Magnetic moments of BaErMn2O5 (P4/nmm)

The starting structure is Materials Project mp-1188765.

VASP relaxed the atoms and the lattice in PBE+U, with PBE PAW potentials (O, Mn_pv, Ba_sv_GW, Er_3), a 520 eV cutoff, Gaussian smearing of 0.05 eV, U = 3.9 eV on Mn d and 4×4×3 k-points along the computed cell's own vectors. r2SCAN was run once at that geometry, with no U, from the same starting spins. The spins are collinear and spin–orbit coupling is left out, so no moment has an orbital part. An atom's moment is the part within a sphere round it, so the atoms' moments needn't add up to the cell's. In a test, such moments on V to Ni lay typically 0.2 to 0.4 μB from measured ordered moments. In a test, a search of spin orders like the one below ended with antiparallel spins for three in four known antiferromagnets, and with parallel ones for seven in eight ferromagnets.

Computing times, on virtual CPUs of a shared server
Method | k-points | Work | Runs | Total CPU time
PBE+U (VASP) | 4×4×3 | 1 cell of 18 atoms, relaxed | 17 | 3 h
r2SCAN (VASP) | 4×4×3 | 1 cell of 18 atoms, fixed geometry | 1 | 22 min
A total includes any relaxation, mostly from another method's geometry, and further runs for band edges, spin states, other properties or references, whose cells and meshes can differ.

The 4f electrons of Er are frozen in the core, as in Er³⁺, so no computed moment includes theirs. By Hund's rules the free ion has 9 μB, from spin and orbit together, and a crystal's field can lower that. In a metal, r2SCAN tends to overstate moments. The PBE+U formation energy is against the pure elements, each relaxed by the same method but with no U on Mn. It includes the fitted corrections of Wang et al. (2021) that the Materials Project uses: −0.687 eV for each O and −1.668 eV for each Mn. In a test on known compounds, such values lay typically 0.05 eV per atom from measured enthalpies, and over 0.18 in one case of ten. It doesn't show whether the crystal is stable against other compounds.

Net spin moment of the 18-atom cell, without the 4f electrons of Er: PBE+U gives 0.00 μB, r2SCAN gives 0.00 μB
Formation energy: PBE+U gives −2.827 eV/atom
Volume: PBE+U gives 13.43 Å³ per atom

In PBE+U the state given has antiparallel spins that cancel, and no gap or one of under 0.1 eV. Its spins started with sizes of 5 μB on Mn. The crystal was first relaxed from a start with parallel spins, and two other patterns of signs were then tried at that geometry. The lower lay 47 meV per atom of Mn below the first state, so it was relaxed in its turn and is the one given. The first had parallel spins, with a net moment of 18.00 μB for this cell. An order that wasn't tried may lie lower. The relaxation kept the symmetry of the atoms and their starting spins. Any distortions of under 0.02 Å were then averaged out.

The crystal is tetragonal (P4/nmm). Its 18-atom cell in POSCAR format:
BaErMn2O5
1.0
5.5901 0 0
0 5.5901 0
0 0 7.733
O Mn Ba Er
10 4 2 2
Direct
0.245 0.745 0.6792
0.755 0.745 0.6792
0.245 0.255 0.6792
0.755 0.255 0.6792
0.255 0.755 0.3208
0.745 0.755 0.3208
0.255 0.245 0.3208
0.745 0.245 0.3208
0 0.5 0.9954
0.5 0 0.0046
0 0.5 0.2616
0.5 0 0.7384
0 0.5 0.7248
0.5 0 0.2752
0 0 0
0.5 0.5 0
0 0 0.5
0.5 0.5 0.5

Spin moments in μB, without the 4f electrons of Er, in the same order of atoms:
PBE+U: 0.00 0.00 0.00 0.00 0.00 0.00 0.00 0.00 −0.02 0.02 4.38 −4.38 −3.98 3.98 0.00 0.00 0.00 0.00
r2SCAN: −0.04 −0.04 −0.04 −0.04 0.04 0.04 0.04 0.04 −0.01 0.01 4.21 −4.21 −3.82 3.82 0.00 0.00 0.00 0.00